Crystal record: LaFeIn4 (Pmma)

The starting structure is that of LaCoAl4 (Pmma), with Co replaced by Fe, and Al replaced by In.

VASP relaxed the atoms and the lattice in PBE, with PBE PAW potentials (Fe_pv, In_d, La), a 520 eV cutoff, Gaussian smearing of 0.1 eV and 4×3×3 k-points along the computed cell's own vectors. The spins are collinear and spin–orbit coupling is left out, so no moment has an orbital part. An atom's moment is the part within a sphere round it, so the atoms' moments needn't add up to the cell's. In a test, such moments on V to Ni lay typically 0.2 to 0.4 μB from measured ordered moments. In a test, a search of spin orders like the one below ended with antiparallel spins for three in four known antiferromagnets, and with parallel ones for seven in eight ferromagnets.

Computing times, on virtual CPUs of a shared server
Method | k-points | Work | Runs | Total CPU time
PBE (VASP) | 4×3×3 | 1 cell of 24 atoms, relaxed | 9 | 16 h
A total includes any relaxation, mostly from another method's geometry, and further runs for band edges, spin states, other properties or references, whose cells and meshes can differ.

The PBE formation energy is against the pure elements, each relaxed by the same method, and has no fitted corrections. In a test on known compounds, such values lay typically 0.05 eV per atom from measured enthalpies, and over 0.18 in one case of ten. It doesn't show whether the crystal is stable against other compounds.

Net spin moment of the 24-atom cell: PBE gives 0.00 μB
Formation energy: PBE gives −0.196 eV/atom
Volume: PBE gives 23.52 Å³ per atom

In PBE the state given has antiparallel spins that cancel, and no gap or one of under 0.1 eV. Its spins started with sizes of 3 μB on Fe. The cell was doubled to hold this order. The crystal was first relaxed from a start with parallel spins, and two other patterns of signs were then tried at that geometry. The lower lay 26 meV per atom of Fe below the first state, so it was relaxed in its turn and is the one given. The first had parallel spins, with a net moment of 2.79 μB for this cell. An order that wasn't tried may lie lower. The relaxation kept the symmetry of the atoms and their starting spins. Any distortions of under 0.02 Å were then averaged out.

The crystal is orthorhombic (Pmma). Its 24-atom cell in JSON:
{"lattice_angstrom": [[0.0, 0.0, 7.5528], [8.4918, 0.0, 0.0], [0.0, 8.8011, 0.0]], "species": ["Fe", "Fe", "Fe", "Fe", "In", "In", "In", "In", "In", "In", "In", "In", "In", "In", "In", "In", "In", "In", "In", "In", "La", "La", "La", "La"], "fractional": [[0.2013, 0.75, 0.0], [0.7987, 0.25, 0.0], [0.2013, 0.75, 0.5], [0.7987, 0.25, 0.5], [0.0, 0.5, 0.0], [0.0, 0.0, 0.0], [0.9431, 0.75, 0.25], [0.0569, 0.25, 0.25], [0.6879, 0.0669, 0.25], [0.3121, 0.9331, 0.25], [0.6879, 0.4331, 0.25], [0.3121, 0.5669, 0.25], [0.0, 0.5, 0.5], [0.0, 0.0, 0.5], [0.9431, 0.75, 0.75], [0.0569, 0.25, 0.75], [0.6879, 0.0669, 0.75], [0.3121, 0.9331, 0.75], [0.6879, 0.4331, 0.75], [0.3121, 0.5669, 0.75], [0.6086, 0.75, 0.0], [0.3914, 0.25, 0.0], [0.6086, 0.75, 0.5], [0.3914, 0.25, 0.5]]}

Spin moments in μB, in the same order of atoms:
PBE: 1.42 −1.42 −1.42 1.42 0.00 0.00 0.00 0.00 0.00 0.00 0.00 0.00 0.00 0.00 0.00 0.00 0.00 0.00 0.00 0.00 −0.06 0.06 0.06 −0.06